Relaxed structures: MgCd2SeTe2

One point defect at a time was put into MgCd2SeTe2: Se vacancy (next to 2 Cd and 2 Mg); Mg-on-Cd antisite (site 3 of 4); Te vacancy (site 2 of 4). The perfect cell has 36 atoms. Its lattice was held, and the atoms relaxed.

MgCd2SeTe2 (Cm), relaxed in HSE06:
{"group": "Cm", "cell": {"a": 19.618, "b": 4.52, "c": 9.032, "beta": 103.35}, "sites": [["Cd", "2a", 0.0061, 0, 0.5014], ["Cd", "2a", 0.1577, 0.5, 0.83], ["Cd", "2a", 0.1592, 0.5, 0.3284], ["Cd", "2a", 0.3335, 0, 0.6683], ["Mg", "2a", 0.0102, 0, 0.0068], ["Mg", "2a", 0.3348, 0, 0.1664], ["Se", "2a", 0.0796, 0.5, 0.0407], ["Se", "2a", 0.0829, 0.5, 0.5403], ["Te", "2a", 0.246, 0, 0.8771], ["Te", "2a", 0.2477, 0, 0.3702], ["Te", "2a", 0.4199, 0.5, 0.2042], ["Te", "2a", 0.4222, 0.5, 0.7162]]}

MgCd2SeTe2 (started in Cm), relaxed in PBEsol:
36
Lattice="-2.0597 -4.4911 8.7183 -7.6435 -2.2467 -8.6999 9.7036 -6.7385 -0.0198" pbc="T T T"
Mg -1.492 -6.739 -7.257
Cd -5.238 -4.492 -5.835
Te -3.617 -6.738 -5.473
Te -3.617 -2.246 -5.473
Cd 1.142 -8.984 -4.343
Se 2.545 -6.738 -4.012
Se -7.158 -4.492 -3.993
Cd -2.55 -6.739 -2.889
Cd -2.55 -2.247 -2.888
Te -0.934 -8.985 -2.479
Te -0.934 -4.493 -2.478
Cd 3.417 -6.738 -1.499
Cd -6.287 -4.492 -1.48
Te 5.024 -8.984 -1.094
Te -4.679 -6.738 -1.075
Te 5.024 -4.492 -1.093
Mg 0.206 -8.985 0.057
Mg -9.497 -6.739 0.076
Mg 0.206 -4.493 0.057
Se 1.485 -11.231 0.351
Se 1.485 -6.739 0.352
Se 1.484 -2.247 0.352
Mg 6.151 -8.985 1.442
Mg -3.552 -6.738 1.461
Te -1.965 -8.984 1.787
Te 7.738 -6.739 1.768
Te -1.965 -4.492 1.787
Cd 2.406 -11.229 2.864
Cd 2.405 -6.737 2.865
Te 4.027 -8.983 3.226
Cd -0.918 -8.983 4.376
Cd -0.918 -4.491 4.376
Se 0.485 -6.737 4.707
Cd 5.094 -8.984 5.811
Te -2.994 -4.492 6.241
Cd 1.357 -6.737 7.219

MgCd2SeTe2 (started in Cm), relaxed in r2SCAN:
36
Lattice="-2.0739 -4.5187 8.7939 -7.7093 -2.2594 -8.7779 9.783 -6.7781 -0.016" pbc="T T T"
Mg -1.502 -6.778 -7.324
Cd -5.28 -4.518 -5.895
Te -3.632 -6.778 -5.531
Cd 1.155 -9.037 -4.385
Se 2.575 -6.778 -4.046
Se -7.208 -4.519 -4.03
Cd -2.572 -6.778 -2.913
Cd -2.572 -2.26 -2.913
Te -0.93 -9.038 -2.491
Te -0.93 -4.519 -2.491
Cd 3.434 -6.778 -1.504
Cd -6.349 -4.519 -1.488
Te 5.066 -9.037 -1.088
Te -4.717 -6.778 -1.072
Te 5.066 -4.519 -1.088
Mg 0.194 -9.038 0.061
Mg -9.589 -6.779 0.077
Mg 0.194 -4.519 0.061
Se 1.473 -11.297 0.356
Se 1.473 -6.779 0.356
Se 1.473 -2.26 0.356
Mg 6.207 -9.038 1.454
Mg -3.576 -6.778 1.47
Te -1.987 -9.038 1.798
Te 7.796 -6.778 1.782
Te -1.987 -4.519 1.798
Cd 2.43 -11.296 2.882
Cd 2.43 -6.778 2.882
Te 4.077 -9.037 3.247
Te -5.706 -6.778 3.263
Cd -0.919 -9.037 4.409
Cd -0.919 -4.519 4.409
Se 0.501 -6.778 4.748
Cd 5.137 -9.038 5.865
Te -3.004 -4.519 6.303
Cd 1.36 -6.778 7.29

MgCd2SeTe2 (started in Cm), relaxed in r2SCAN+D4:
36
Lattice="-2.0684 -4.5034 8.7573 -7.676 -2.2517 -8.7383 9.7444 -6.7552 -0.019" pbc="T T T"
Mg -1.493 -6.755 -7.293
Cd -5.256 -4.503 -5.869
Te -3.615 -6.755 -5.507
Cd 1.152 -9.007 -4.367
Se 2.566 -6.755 -4.031
Se -7.178 -4.503 -4.012
Cd -2.561 -6.755 -2.898
Cd -2.561 -2.252 -2.898
Te -0.925 -9.007 -2.479
Te -0.925 -4.504 -2.479
Cd 3.418 -6.755 -1.498
Cd -6.326 -4.503 -1.479
Te 5.045 -9.007 -1.085
Te -4.7 -6.755 -1.066
Te 5.045 -4.503 -1.085
Mg 0.196 -9.007 0.062
Mg -9.549 -6.756 0.081
Mg 0.196 -4.504 0.062
Se 1.464 -11.259 0.354
Se 1.464 -6.756 0.354
Se 1.464 -2.252 0.354
Mg 6.183 -9.007 1.446
Mg -3.561 -6.755 1.465
Te -1.98 -9.007 1.788
Te 7.764 -6.755 1.769
Te -1.98 -4.504 1.788
Cd 2.42 -11.258 2.869
Cd 2.42 -6.755 2.869
Te 4.061 -9.006 3.231
Te -5.683 -6.755 3.25
Cd -0.916 -9.007 4.39
Cd -0.916 -4.503 4.39
Se 0.498 -6.755 4.727
Cd 5.115 -9.007 5.84
Te -2.993 -4.504 6.279
Cd 1.35 -6.755 7.26

A neutral Se vacancy (next to 2 Cd and 2 Mg) in MgCd2SeTe2 (Cm), 36-atom cell, relaxed in HSE06:
35
Lattice="-2.0756 -4.5203 8.7901 -7.7333 -2.2602 -8.7783 9.8089 -6.7805 -0.0118" pbc="T T T"
Mg -1.502 -6.764 -7.333
Cd -5.312 -4.496 -5.683
Te -3.608 -6.756 -5.491
Cd 1.301 -9.031 -4.323
Se 2.736 -6.77 -4.253
Se -7.191 -4.51 -3.757
Cd -2.67 -2.268 -2.998
Cd -2.61 -6.74 -2.838
Te -0.905 -9.027 -2.505
Te -0.927 -4.485 -2.516
Cd 3.549 -6.792 -1.682
Te 5.055 -9.091 -1.088
Te 5.101 -4.499 -1.096
Te -4.804 -6.655 -1.029
Cd -6.746 -4.435 -0.775
Mg 0.175 -8.813 0.027
Mg -0.123 -0.603 -0.02
Mg 0.191 -4.577 0.055
Se 1.615 -6.737 0.314
Se 1.571 -2.4 0.441
Mg 6.197 -9.02 1.456
Mg -3.598 -6.805 1.477
Te -1.934 -9.051 1.797
Te -1.989 -4.515 1.812
Te 7.825 -6.773 1.859
Cd 2.376 -11.228 2.119
Cd 2.509 -6.784 2.908
Te 4.067 -9.101 3.226
Te -5.807 -6.687 3.178
Cd -0.848 -9.089 4.434
Cd -0.835 -4.455 4.406
Se 0.529 -6.769 4.744
Cd 5.149 -9.027 5.848
Te -3.024 -4.541 6.241
Cd 1.43 -6.722 7.282

A neutral Se vacancy (next to 2 Cd and 2 Mg) in MgCd2SeTe2 (Cm), 36-atom cell, relaxed in PBEsol:
35
Lattice="-2.0597 -4.4911 8.7183 -7.6435 -2.2467 -8.6999 9.7036 -6.7385 -0.0198" pbc="T T T"
Mg -1.477 -6.695 -7.255
Cd -5.264 -4.47 -5.609
Te -3.577 -6.713 -5.408
Cd 1.27 -8.96 -4.268
Se 2.713 -6.719 -4.238
Se -7.128 -4.471 -3.685
Cd -2.664 -2.239 -3.002
Cd -2.581 -6.699 -2.774
Te -0.934 -4.437 -2.518
Te -0.88 -8.96 -2.435
Cd 3.51 -6.728 -1.674
Te 4.981 -9.033 -1.106
Te 5.046 -4.455 -1.101
Te -4.802 -6.571 -1.021
Cd 2.987 -11.105 -0.803
Mg 0.2 -4.585 0.044
Mg -0.113 -0.627 -0.026
Mg 0.4 -9.004 0.067
Se 1.612 -6.743 0.293
Se 1.584 -2.416 0.453
Mg 6.125 -8.95 1.434
Mg -3.547 -6.775 1.457
Te -1.85 -8.993 1.74
Te -1.965 -4.48 1.802
Te 7.749 -6.718 1.852
Cd 2.309 -11.121 2.112
Cd 2.467 -6.727 2.861
Te -5.792 -6.62 3.125
Te 3.996 -9.04 3.201
Cd -0.859 -9.028 4.375
Cd -0.83 -4.425 4.375
Se 0.509 -6.724 4.697
Cd 5.103 -8.938 5.795
Te -3.018 -4.508 6.171
Cd 1.405 -6.669 7.211

A neutral Se vacancy (next to 2 Cd and 2 Mg) in MgCd2SeTe2 (Cm), 36-atom cell, relaxed in r2SCAN:
35
Lattice="-2.0739 -4.5187 8.7939 -7.7093 -2.2594 -8.7779 9.783 -6.7781 -0.016" pbc="T T T"
Mg -1.491 -6.759 -7.329
Cd -5.3 -4.494 -5.673
Te -3.597 -6.755 -5.483
Cd 1.306 -9.022 -4.319
Se 2.743 -6.764 -4.267
Se -7.171 -4.507 -3.737
Cd -2.672 -2.263 -3.004
Cd -2.606 -6.739 -2.825
Te -0.894 -9.023 -2.497
Te -0.924 -4.478 -2.518
Cd 3.537 -6.787 -1.69
Te 5.032 -9.093 -1.091
Te 5.088 -4.496 -1.097
Te -4.808 -6.639 -1.024
Cd -6.764 -4.424 -0.773
Mg 0.223 -8.863 0.037
Mg -0.106 -0.598 -0.018
Mg 0.198 -4.582 0.055
Se 1.611 -6.744 0.307
Se 1.571 -2.404 0.448
Mg 6.183 -9.014 1.454
Mg -3.589 -6.805 1.48
Te -1.916 -9.047 1.792
Te -1.981 -4.514 1.814
Te 7.814 -6.768 1.858
Cd 2.342 -11.215 2.089
Cd 2.497 -6.781 2.901
Te 4.045 -9.106 3.22
Te -5.809 -6.671 3.174
Cd -0.846 -9.088 4.435
Cd -0.83 -4.453 4.408
Se 0.525 -6.768 4.744
Cd 5.131 -9.019 5.841
Te -3.016 -4.538 6.246
Cd 1.419 -6.717 7.281

A neutral Se vacancy (next to 2 Cd and 2 Mg) in MgCd2SeTe2 (Cm), 36-atom cell, relaxed in r2SCAN+D4:
35
Lattice="-2.0684 -4.5034 8.7573 -7.676 -2.2517 -8.7383 9.7444 -6.7552 -0.019" pbc="T T T"
Mg -1.478 -6.727 -7.292
Cd -5.274 -4.479 -5.638
Te -3.575 -6.732 -5.45
Cd 1.292 -8.985 -4.297
Se 2.734 -6.737 -4.258
Se -7.147 -4.488 -3.71
Cd -2.668 -2.248 -2.998
Cd -2.595 -6.718 -2.794
Te -0.882 -8.991 -2.463
Te -0.923 -4.456 -2.51
Cd 3.521 -6.757 -1.682
Te 5.005 -9.064 -1.092
Te 5.071 -4.476 -1.092
Te -4.807 -6.602 -1.015
Cd 2.979 -11.15 -0.806
Mg -0.095 -0.594 -0.013
Mg 0.297 -8.921 0.055
Mg 0.197 -4.577 0.053
Se 1.599 -6.738 0.298
Se 1.567 -2.406 0.453
Mg 6.158 -8.983 1.442
Mg -3.571 -6.784 1.47
Te -1.893 -9.014 1.766
Te 7.782 -6.743 1.847
Te -1.975 -4.498 1.804
Cd 2.304 -11.163 2.082
Cd 2.487 -6.754 2.877
Te -5.797 -6.636 3.15
Te 4.026 -9.077 3.202
Cd -0.852 -9.053 4.408
Cd -0.828 -4.441 4.39
Se 0.525 -6.745 4.721
Cd 5.115 -8.979 5.813
Te -3.006 -4.52 6.224
Cd 1.409 -6.693 7.253

A neutral Mg-on-Cd antisite (site 3 of 4) in MgCd2SeTe2 (Cm), 36-atom cell, relaxed in HSE06:
36
Lattice="-2.0756 -4.5203 8.7901 -7.7333 -2.2602 -8.7783 9.8089 -6.7805 -0.0118" pbc="T T T"
Mg -1.513 -6.783 -7.342
Cd -5.294 -4.52 -5.896
Te -3.637 -6.778 -5.534
Cd 1.157 -9.038 -4.373
Se 2.596 -6.781 -3.998
Se -7.224 -4.519 -4.024
Cd -2.579 -6.78 -2.912
Cd -2.594 -2.254 -2.899
Te -0.945 -9.046 -2.489
Te -0.944 -4.514 -2.493
Mg 3.395 -6.781 -1.515
Cd -6.348 -4.506 -1.475
Te 5.051 -8.988 -1.088
Te -4.727 -6.782 -1.072
Te 5.05 -4.572 -1.094
Mg 0.193 -9.036 0.059
Mg -9.617 -6.781 0.073
Mg 0.193 -4.525 0.055
Se 1.516 -6.78 0.316
Se 1.481 -11.298 0.366
Se 1.483 -2.263 0.351
Mg 6.223 -9.037 1.442
Mg -3.583 -6.782 1.47
Te -1.99 -9.045 1.799
Te 7.819 -6.778 1.792
Te -1.992 -4.519 1.793
Cd 2.439 -11.301 2.896
Cd 2.452 -6.78 2.869
Te 4.096 -9.043 3.247
Te -5.717 -6.781 3.263
Cd -0.918 -9.045 4.413
Cd -0.919 -4.519 4.408
Se 0.513 -6.782 4.736
Cd 5.141 -9.047 5.876
Te -3.011 -4.521 6.299
Cd 1.386 -6.794 7.287

A neutral Mg-on-Cd antisite (site 3 of 4) in MgCd2SeTe2 (Cm), 36-atom cell, relaxed in PBEsol:
36
Lattice="-2.0597 -4.4911 8.7183 -7.6435 -2.2467 -8.6999 9.7036 -6.7385 -0.0198" pbc="T T T"
Mg -1.495 -6.741 -7.275
Cd -5.24 -4.493 -5.835
Te -3.611 -6.735 -5.476
Te -3.616 -2.247 -5.47
Cd 1.144 -8.982 -4.338
Se 2.558 -6.739 -3.99
Se -7.154 -4.49 -3.986
Cd -2.549 -6.738 -2.888
Cd -2.561 -2.242 -2.878
Te -0.937 -8.989 -2.474
Te -0.937 -4.488 -2.476
Mg 3.356 -6.739 -1.52
Cd -6.271 -4.478 -1.471
Te 5 -8.939 -1.097
Te -4.68 -6.739 -1.073
Te 4.999 -4.537 -1.101
Mg 0.207 -8.98 0.061
Mg -9.492 -6.739 0.078
Mg 0.208 -4.497 0.06
Se 1.513 -6.738 0.328
Se 1.49 -2.25 0.349
Se 1.488 -11.228 0.355
Mg 6.152 -8.982 1.428
Mg -3.55 -6.739 1.464
Te -1.964 -8.987 1.79
Te 7.743 -6.737 1.772
Te -1.964 -4.49 1.789
Cd 2.408 -11.229 2.867
Cd 2.415 -6.737 2.86
Te 4.034 -8.985 3.226
Cd -0.915 -8.987 4.38
Cd -0.914 -4.49 4.379
Se 0.492 -6.739 4.701
Cd 5.085 -8.988 5.819
Te -2.992 -4.492 6.243
Cd 1.372 -6.751 7.218

A neutral Mg-on-Cd antisite (site 3 of 4) in MgCd2SeTe2 (Cm), 36-atom cell, relaxed in r2SCAN:
36
Lattice="-2.0739 -4.5187 8.7939 -7.7093 -2.2594 -8.7779 9.783 -6.7781 -0.016" pbc="T T T"
Mg -1.504 -6.779 -7.343
Cd -5.283 -4.519 -5.897
Te -3.628 -6.775 -5.536
Cd 1.157 -9.034 -4.376
Se 2.591 -6.778 -3.999
Se -7.204 -4.517 -4.021
Cd -2.573 -6.778 -2.914
Cd -2.588 -2.253 -2.901
Te -0.939 -9.044 -2.488
Te -0.938 -4.513 -2.492
Mg 3.383 -6.778 -1.52
Cd -6.334 -4.505 -1.475
Te 5.036 -8.985 -1.09
Te -4.717 -6.78 -1.07
Te 5.035 -4.57 -1.096
Mg 0.199 -9.032 0.061
Mg -9.584 -6.779 0.078
Mg 0.199 -4.524 0.057
Se 1.513 -6.778 0.314
Se 1.476 -11.294 0.365
Se 1.478 -2.262 0.35
Mg 6.208 -9.035 1.441
Mg -3.573 -6.779 1.474
Te -1.982 -9.041 1.801
Te 7.802 -6.776 1.789
Te -1.983 -4.518 1.795
Cd 2.425 -11.296 2.895
Cd 2.439 -6.778 2.868
Te 4.081 -9.04 3.246
Te -5.707 -6.778 3.266
Cd -0.916 -9.042 4.415
Cd -0.916 -4.517 4.411
Se 0.509 -6.779 4.737
Cd 5.123 -9.043 5.874
Te -3.004 -4.519 6.304
Cd 1.375 -6.792 7.285

A neutral Mg-on-Cd antisite (site 3 of 4) in MgCd2SeTe2 (Cm), 36-atom cell, relaxed in r2SCAN+D4:
36
Lattice="-2.0684 -4.5034 8.7573 -7.676 -2.2517 -8.7383 9.7444 -6.7552 -0.019" pbc="T T T"
Mg -1.495 -6.756 -7.312
Cd -5.26 -4.503 -5.87
Te -3.61 -6.752 -5.512
Cd 1.154 -9.003 -4.358
Se 2.582 -6.755 -3.983
Se -7.174 -4.502 -4.003
Cd -2.561 -6.755 -2.899
Cd -2.577 -2.246 -2.886
Te -0.933 -9.013 -2.475
Te -0.932 -4.497 -2.479
Mg 3.368 -6.755 -1.514
Cd -6.31 -4.489 -1.466
Te 5.014 -8.953 -1.087
Te -4.699 -6.757 -1.063
Te 5.013 -4.556 -1.093
Mg 0.201 -9.001 0.063
Mg -9.544 -6.756 0.082
Mg 0.201 -4.509 0.059
Se 1.506 -6.755 0.311
Se 1.47 -2.255 0.348
Se 1.467 -11.256 0.363
Mg 6.184 -9.005 1.432
Mg -3.559 -6.757 1.469
Te -1.974 -9.01 1.791
Te 7.77 -6.753 1.776
Te -1.976 -4.503 1.785
Cd 2.414 -11.258 2.882
Cd 2.429 -6.755 2.854
Te 4.066 -9.009 3.23
Te -5.684 -6.755 3.253
Cd -0.913 -9.012 4.397
Cd -0.913 -4.502 4.392
Se 0.506 -6.756 4.715
Cd 5.101 -9.013 5.85
Te -2.992 -4.504 6.279
Cd 1.365 -6.769 7.254

A neutral Te vacancy (site 2 of 4) in MgCd2SeTe2 (Cm), 36-atom cell, relaxed in HSE06:
35
Lattice="-2.0756 -4.5203 8.7901 -7.7333 -2.2602 -8.7783 9.8089 -6.7805 -0.0118" pbc="T T T"
Mg -1.592 -6.795 -7.301
Cd -5.024 -3.897 -5.604
Te -3.724 -6.587 -5.511
Cd 1.107 -9.065 -4.342
Se 2.583 -6.831 -4.019
Se -7.201 -4.49 -3.986
Cd -3.045 -2.282 -3.517
Cd -2.511 -6.744 -2.953
Te -1.048 -4.349 -2.559
Te -0.968 -9.075 -2.429
Cd 3.399 -6.799 -1.46
Cd -6.427 -4.502 -1.414
Te 5.078 -9.048 -1.171
Te -4.711 -6.76 -1.085
Te 5.077 -4.542 -1.099
Mg 0.227 -4.371 0.029
Mg 0.269 -9.136 0.121
Se 1.418 -6.748 0.375
Se 1.508 -11.449 0.488
Se 1.573 -2.15 0.512
Mg -3.087 -6.782 1.089
Mg 6.149 -9.035 1.419
Te -1.944 -9.123 1.849
Te 7.754 -6.79 1.805
Te -1.938 -4.434 1.816
Cd 2.465 -6.751 2.898
Cd 2.621 -11.841 3.094
Te 3.989 -9.212 3.198
Cd -0.892 -9.04 4.497
Cd -0.9 -4.508 4.477
Se 0.541 -6.77 4.796
Cd 5.148 -9.089 5.798
Te -3.178 -4.692 6.16
Cd 1.371 -6.785 7.375
Mg -1.983 -4.584 8.77

A neutral Te vacancy (site 2 of 4) in MgCd2SeTe2 (Cm), 36-atom cell, relaxed in PBEsol:
35
Lattice="-2.0597 -4.4911 8.7183 -7.6435 -2.2467 -8.6999 9.7036 -6.7385 -0.0198" pbc="T T T"
Mg -1.579 -6.753 -7.234
Cd -4.985 -3.916 -5.565
Te -3.694 -6.549 -5.428
Cd 1.1 -9 -4.3
Cd 1.165 -4.5 -4.234
Se 2.568 -6.79 -3.992
Se -7.123 -4.457 -3.941
Cd -3.104 -2.253 -3.648
Cd -2.462 -6.688 -2.894
Te -1.075 -4.27 -2.557
Te -0.956 -9.022 -2.405
Cd 3.379 -6.771 -1.454
Cd -6.341 -4.46 -1.391
Te 5.061 -8.992 -1.219
Te -4.665 -6.714 -1.077
Te 5.027 -4.518 -1.113
Mg 0.234 -4.338 0.011
Mg 0.3 -9.082 0.134
Se 1.422 -6.697 0.368
Se 1.532 -11.39 0.513
Se 1.587 -2.13 0.533
Mg -3.098 -6.738 1.143
Mg 6.077 -8.974 1.391
Te 7.683 -6.744 1.79
Te -1.905 -4.395 1.817
Te -1.91 -9.074 1.853
Cd 2.424 -6.705 2.883
Cd 2.621 -11.79 3.086
Te 3.92 -9.155 3.168
Cd -0.904 -4.474 4.458
Se 0.519 -6.726 4.765
Cd 5.1 -9.036 5.732
Te -3.186 -4.698 6.087
Cd 1.364 -6.742 7.309
Mg -1.958 -4.552 8.68

A neutral Te vacancy (site 2 of 4) in MgCd2SeTe2 (Cm), 36-atom cell, relaxed in r2SCAN:
35
Lattice="-2.0739 -4.5187 8.7939 -7.7093 -2.2594 -8.7779 9.783 -6.7781 -0.016" pbc="T T T"
Mg -1.593 -6.787 -7.301
Cd -4.992 -3.855 -5.601
Te -3.724 -6.57 -5.507
Cd 1.104 -9.061 -4.347
Se 2.591 -6.835 -4.036
Se -7.171 -4.483 -3.994
Cd -3.043 -2.283 -3.547
Cd -2.504 -6.744 -2.951
Te -1.042 -4.345 -2.556
Te -0.961 -9.076 -2.424
Cd 3.388 -6.8 -1.473
Cd -6.421 -4.498 -1.417
Te 5.072 -9.048 -1.188
Te -4.705 -6.756 -1.079
Te 5.06 -4.54 -1.106
Mg 0.235 -4.367 0.038
Mg 0.276 -9.135 0.132
Se 1.414 -6.744 0.369
Se 1.507 -11.449 0.498
Se 1.569 -2.144 0.527
Mg -3.089 -6.778 1.102
Mg 6.126 -9.034 1.415
Te 7.726 -6.785 1.802
Te -1.934 -4.432 1.824
Te -1.941 -9.117 1.859
Cd 2.456 -6.745 2.897
Cd 2.64 -11.896 3.099
Te 3.959 -9.222 3.187
Cd -0.881 -9.044 4.506
Cd -0.893 -4.5 4.484
Se 0.539 -6.766 4.799
Cd 5.125 -9.084 5.783
Te -3.174 -4.692 6.162
Cd 1.354 -6.781 7.38
Mg -1.98 -4.579 8.778

A neutral Te vacancy (site 2 of 4) in MgCd2SeTe2 (Cm), 36-atom cell, relaxed in r2SCAN+D4:
35
Lattice="-2.0684 -4.5034 8.7573 -7.676 -2.2517 -8.7383 9.7444 -6.7552 -0.019" pbc="T T T"
Mg -1.586 -6.764 -7.267
Cd -4.972 -3.858 -5.596
Te -3.707 -6.549 -5.474
Cd 1.105 -9.025 -4.329
Cd 1.193 -4.517 -4.263
Se 2.595 -6.813 -4.028
Se -7.135 -4.464 -3.979
Cd -3.042 -2.266 -3.575
Cd -2.49 -6.717 -2.921
Te -1.042 -4.316 -2.546
Te -0.952 -9.045 -2.409
Cd 3.376 -6.782 -1.469
Cd -6.396 -4.475 -1.407
Te 5.065 -9.017 -1.199
Te -4.692 -6.731 -1.062
Te 5.04 -4.526 -1.104
Mg 0.228 -4.355 0.037
Mg 0.277 -9.104 0.14
Se 1.405 -6.72 0.366
Se 1.504 -11.412 0.504
Se 1.559 -2.136 0.531
Mg -3.105 -6.755 1.132
Mg 6.101 -9.002 1.401
Te 7.693 -6.761 1.79
Te -1.931 -4.416 1.821
Te -1.938 -9.087 1.858
Cd 2.446 -6.723 2.883
Cd 2.655 -11.872 3.084
Te 3.941 -9.194 3.166
Cd -0.888 -4.48 4.469
Se 0.535 -6.743 4.779
Cd 5.106 -9.051 5.753
Te -3.166 -4.68 6.135
Cd 1.345 -6.759 7.349
Mg -1.978 -4.56 8.739
